SrAg2Se2 (P-3m1)

SrAg2Se2 was modelled from SrAg2S2 (P-3m1) by replacing S by Se.

Structure relaxed by r2SCAN in the program VASP. Also run on that structure: the hybrid HSE06 (VASP).

Computing times, on virtual CPUs of a shared Intel Xeon server
Method | k-points | One run
r2SCAN (VASP) | 7×7×4 | not given
rSCAN (GPAW) | 7×7×4 | 2 min on 2 CPUs
MS1 (VASP) | 7×7×4 | not given
HSE06 (VASP) | 4×4×2 | not given
HSE12s (VASP) | 4×4×2 | not given
One run is the wall time to compute the 5-atom cell from scratch, at fixed geometry with those k-points, plus any analysis of its bands, orbitals and charges, which differs between methods.

A mobility here is the drift mobility that phonons alone allow, with no impurities, defects or alloy disorder; a Hall mobility can be 0.6 to 2 times that. It is from the Boltzmann equation at the r2SCAN geometry, with bands fitted to a separate HSE06 run and spin–orbit coupling added. The phonons and couplings are PBEsol's, as the program for them takes no meta-GGA. The phonons are adjusted to match the speeds of sound and zone-centre vibrations of r2SCAN (VASP), and PBEsol's permittivity is lowered by a rule tuned to measured ones. In tests with r2SCAN the mobility was 0.7 to 1.2 times the highest measured one for the purest crystals (Si, Ge, GaAs and InP). Across 33 crystals this ratio was typically 1.3, as it was with PBEsol, and between 0.8 and 5 in four cases out of five. A change of under about 10% can be numerical.

The crystal is trigonal (P-3m1). Its primitive cell in POSCAR format:
SrAg2Se2
1.0
4.4423 0 0
-2.2212 3.8471 0
0 0 7.2733
Se Sr Ag
2 1 2
Direct
0.3333 0.6667 0.7592
0.6667 0.3333 0.2408
0 0 0
0.3333 0.6667 0.3818
0.6667 0.3333 0.6182

Property | Method and value
Band gap (eV) | r2SCAN gives 0.97, HSE06 gives 1.49
Formation energy (eV/atom) | r2SCAN gives −1.027
Volume per atom (Å³) | r2SCAN gives 24.86
Electron mobility at 300 K (mean over directions), in cm²/(V s) | r2SCAN gives 327

In r2SCAN the gap is direct; the valence edge is mainly Se p and Ag d; the conduction edge is mainly Ag s and Se s. All-electron LDA in the program FLEUR disagrees on the band gap, giving 0.28 eV. WC in the program GPAW disagrees on the band gap, giving 0.39 eV.

At 0 K, r2SCAN finds no imaginary vibration at the zone centre.